Relaxed structures: VO2

Films of VO2 with (101) faces were cut to different thicknesses. Each has the bulk's composition, and bare surfaces. The in-plane lattice was held at the bulk's, and all atoms relaxed.

The (101) surface of VO2 (P42/mnm), 4.8 Å film, spin-polarized, relaxed in r2SCAN:
12
Lattice="4.5404 0 0 0 5.3502 0 0 0 16.8092" pbc="T T F"
O 0.98 0.008 6.504
O 1.29 2.683 6.504
V 1.989 1.284 7.32
V 0.281 3.959 7.32
O 3.568 2.395 7.852
O 3.242 5.07 7.852
O 1.298 1.197 8.957
O 0.972 3.872 8.957
V 4.259 2.308 9.489
V 2.551 4.983 9.489
O 3.56 0.909 10.305
O 3.251 3.584 10.305

The (101) surface of VO2 (P42/mnm), 4.8 Å film, spin-polarized, relaxed in PBEsol:
12
Lattice="4.5362 0 0 0 5.3319 0 0 0 16.8092" pbc="T T F"
O 1.287 2.664 6.516
O 0.981 5.33 6.516
V 1.987 1.264 7.331
V 0.281 3.93 7.331
O 3.56 2.393 7.847
O 3.245 5.059 7.847
O 1.291 1.186 8.962
O 0.977 3.852 8.962
V 4.255 2.315 9.478
V 2.55 4.981 9.478
O 3.555 0.916 10.294
O 3.249 3.582 10.294

The (101) surface of VO2 (P42/mnm), 7.2 Å film, spin-polarized, relaxed in r2SCAN:
18
Lattice="4.5404 0 0 0 5.3502 0 0 0 19.1931" pbc="T T F"
O 1.308 2.596 6.469
O 0.962 5.271 6.469
V 2.167 1.419 7.28
V 0.103 4.094 7.28
O 3.615 2.407 7.796
O 3.196 5.082 7.796
O 1.388 1.307 8.873
O 0.882 3.982 8.873
V 0 2.395 9.597
V 2.27 5.07 9.597
O 3.659 0.807 10.32
O 3.152 3.482 10.32
O 0.925 2.382 11.397
O 1.345 5.058 11.397
V 4.437 0.695 11.913
V 2.373 3.37 11.913
O 3.232 2.193 12.724
O 3.578 4.868 12.724

The (101) surface of VO2 (P42/mnm), 7.2 Å film, spin-polarized, relaxed in PBEsol:
18
Lattice="4.5362 0 0 0 5.3319 0 0 0 19.1931" pbc="T T F"
O 1.299 2.608 6.524
O 0.969 5.274 6.524
V 2.148 1.375 7.305
V 0.12 4.041 7.305
O 3.613 2.363 7.832
O 3.192 5.029 7.832
O 1.382 1.29 8.901
O 0.886 3.956 8.901
V 0 2.386 9.597
V 2.268 5.052 9.597
O 3.65 0.817 10.292
O 3.154 3.483 10.292
O 0.924 2.41 11.361
O 1.344 5.076 11.361
V 4.416 0.732 11.889
V 2.388 3.398 11.889
O 3.237 2.164 12.669
O 3.567 4.83 12.669

The (101) surface of VO2 (P42/mnm), 9.5 Å film, spin-polarized, relaxed in r2SCAN:
24
Lattice="4.5404 0 0 0 5.3502 0 0 0 21.5771" pbc="T T F"
O 1.284 2.596 6.452
O 0.986 5.271 6.452
V 2.151 1.438 7.279
V 0.119 4.113 7.279
O 3.602 2.413 7.766
O 3.208 5.088 7.766
O 1.383 1.289 8.844
O 0.888 3.964 8.844
V 4.468 2.377 9.613
V 2.342 5.052 9.613
O 3.666 0.826 10.289
O 3.144 3.502 10.289
O 0.874 2.485 11.288
O 1.396 5.16 11.288
V 0.072 0.934 11.964
V 2.198 3.609 11.964
O 3.158 2.022 12.733
O 3.653 4.697 12.733
O 0.938 0.899 13.811
O 1.332 3.574 13.811
V 2.39 1.874 14.299
V 4.421 4.549 14.299
O 3.257 0.716 15.125
O 3.554 3.391 15.125

The (101) surface of VO2 (P42/mnm), 9.5 Å film, spin-polarized, relaxed in PBEsol:
24
Lattice="4.5362 0 0 0 5.3319 0 0 0 21.5771" pbc="T T F"
O 1.268 2.641 6.52
O 1.001 5.307 6.52
V 2.103 1.384 7.313
V 0.165 4.05 7.313
O 3.579 2.394 7.82
O 3.225 5.06 7.82
O 1.359 1.292 8.891
O 0.909 3.958 8.891
V 4.417 2.398 9.574
V 2.387 5.064 9.574
O 3.683 0.848 10.295
O 3.121 3.514 10.295
O 0.853 2.452 11.283
O 1.415 5.118 11.283
V 0.119 0.902 12.003
V 2.149 3.568 12.003
O 3.177 2.008 12.687
O 3.627 4.674 12.687
O 0.957 0.907 13.757
O 1.311 3.572 13.757
V 2.433 1.916 14.264
V 4.371 4.582 14.264
O 3.269 0.66 15.057
O 3.536 3.326 15.057
